Relaxed structures: Ge2SSe

Biaxial strain was applied to a sheet of Ge2SSe in its plane. Positive strain is tensile. Only the atoms relaxed in the strained cells.

A sheet of Ge2SSe, +1.2% biaxial strain in its plane, relaxed in PBE (GPAW):
4
Lattice="0 -4.3626 0 3.8953 0 0 0 0 15.7302" pbc="T T F"
Ge 0 -3.704 6.623
Se 1.948 -1.121 6.609
S 0 -3.283 8.985
Ge 1.948 -1.665 9.098

A sheet of Ge2SSe, +2.4% biaxial strain in its plane, relaxed in PBE (GPAW):
4
Lattice="0 -4.4144 0 3.9414 0 0 0 0 15.7302" pbc="T T F"
Ge 0 -3.763 6.621
Se 1.971 -1.119 6.622
S 0 -3.306 8.973
Ge 1.971 -1.701 9.099

A sheet of Ge2SSe, +4.8% biaxial strain in its plane, relaxed in PBE (GPAW) (doubtful):
4
Lattice="0 -4.5178 0 4.0338 0 0 0 0 15.7302" pbc="T T F"
Ge 0 -3.885 6.619
Se 2.017 -1.112 6.649
S 0 -3.35 8.949
Ge 2.017 -1.774 9.098
